Monoclinic Nb2S3Se from first principles

Nb2S3Se was derived from W2S3Se (Pm; itself made from WS2 by substitution) by replacing W by Nb.

Structure relaxed by PBE+D3(BJ) in the program GPAW.

Computing times, on virtual CPUs of a shared server
Method | k-points | One run
PBE+D3(BJ) (GPAW) | 4×10×3 | 2 min on 8 CPUs
r2SCAN+rVV10 (VASP) | 4×10×3 | not given
One run is the wall time to compute the 12-atom cell from scratch, at fixed geometry with those k-points, plus any analysis of its bands, orbitals and charges, which differs between methods.

The density of states is a broadened average over interpolated bands, and can be 20% or more from the value at the Fermi level itself. The orbitals' densities at the program's own Fermi level add up to more than the PBE+D3(BJ) density of states. Two such values in three are over 10% too low, and some by half. The formation energy's elemental references include the S8 molecule.

The crystal is monoclinic (Pm). Its primitive cell in fractional coordinates:
a, b, c = 7.075, 3.33, 9.805 Å; α, β, γ = 90°, 95.36°, 90°
S 0.8371 0 0.5805
S 0.9955 0 0.2476
S 0.5955 0.5 0.332
S 0.2384 0.5 0.5035
S 0.0962 0.5 0.8285
S 0.7457 0.5 0.0023
Se 0.478 0 0.7585
Se 0.3599 0 0.0748
Nb 0.9988 0 0.9951
Nb 0.4948 0 0.495
Nb 0.7577 0.5 0.7516
Nb 0.2522 0.5 0.2558

Method | Formation energy (eV/atom) | Volume per atom (Å³) | Density of states within 0.4 eV of E_F (states/eV per atom)
PBE+D3(BJ) | −1.105 | 19.17 | 0.67

It has no band gap in PBE+D3(BJ), and the states at the Fermi level are mainly Nb d. The tight-binding model GFN1-xTB has no result, as it relaxes the crystal to another structure.